Relaxed structures: Nb5MoN6

In Nb5MoN6, every Nb atom was replaced by V, Ta or W. Each began in the structure of Nb5MoN6, and the atoms and the lattice relaxed within its symmetry.

Nb5MoN6 (P-6m2), relaxed in r2SCAN (VASP):
{"group": "P-6m2", "cell": {"a": 2.944, "c": 17.162}, "sites": [["Mo", "1e", "2/3", "1/3", 0], ["N", "2h", "1/3", "2/3", 0.0804], ["N", "2h", "1/3", "2/3", 0.2479], ["N", "2h", "1/3", "2/3", 0.4158], ["Nb", "1f", "2/3", "1/3", 0.5], ["Nb", "2i", "2/3", "1/3", 0.1646], ["Nb", "2i", "2/3", "1/3", 0.3323]]}

V5MoN6 (P-6m2), relaxed in PBEsol (VASP):
{"group": "P-6m2", "cell": {"a": 2.744, "c": 15.893}, "sites": [["Mo", "1e", "2/3", "1/3", 0], ["N", "2h", "1/3", "2/3", 0.0883], ["N", "2h", "1/3", "2/3", 0.2527], ["N", "2h", "1/3", "2/3", 0.4176], ["V", "1f", "2/3", "1/3", 0.5], ["V", "2i", "2/3", "1/3", 0.1715], ["V", "2i", "2/3", "1/3", 0.3357]]}

Ta5MoN6 (P-6m2), relaxed in PBEsol (VASP):
{"group": "P-6m2", "cell": {"a": 2.921, "c": 17.119}, "sites": [["Mo", "1e", "2/3", "1/3", 0], ["N", "2h", "1/3", "2/3", 0.0815], ["N", "2h", "1/3", "2/3", 0.2481], ["N", "2h", "1/3", "2/3", 0.4159], ["Ta", "1f", "2/3", "1/3", 0.5], ["Ta", "2i", "2/3", "1/3", 0.1642], ["Ta", "2i", "2/3", "1/3", 0.3321]]}

W5MoN6 (P-6m2), relaxed in r2SCAN (VASP):
{"group": "P-6m2", "cell": {"a": 2.857, "c": 17.374}, "sites": [["Mo", "1e", "2/3", "1/3", 0], ["N", "2h", "1/3", "2/3", 0.0869], ["N", "2h", "1/3", "2/3", 0.2493], ["N", "2h", "1/3", "2/3", 0.4159], ["W", "1f", "2/3", "1/3", 0.5], ["W", "2i", "2/3", "1/3", 0.1662], ["W", "2i", "2/3", "1/3", 0.3331]]}

V5MoN6 (P-6m2), held on the lattice of Nb5MoN6, relaxed in r2SCAN (VASP):
{"group": "P-6m2", "cell": {"a": 2.944, "c": 17.162}, "sites": [["Mo", "1e", "2/3", "1/3", 0], ["N", "2h", "1/3", "2/3", 0.0836], ["N", "2h", "1/3", "2/3", 0.2505], ["N", "2h", "1/3", "2/3", 0.4169], ["V", "1f", "2/3", "1/3", 0.5], ["V", "2i", "2/3", "1/3", 0.1721], ["V", "2i", "2/3", "1/3", 0.336]]}

V5MoN6 (P-6m2), held on the lattice of Nb5MoN6, relaxed in PBEsol (VASP):
{"group": "P-6m2", "cell": {"a": 2.926, "c": 17.039}, "sites": [["Mo", "1e", "2/3", "1/3", 0], ["N", "2h", "1/3", "2/3", 0.0842], ["N", "2h", "1/3", "2/3", 0.2508], ["N", "2h", "1/3", "2/3", 0.417], ["V", "1f", "2/3", "1/3", 0.5], ["V", "2i", "2/3", "1/3", 0.1715], ["V", "2i", "2/3", "1/3", 0.3357]]}
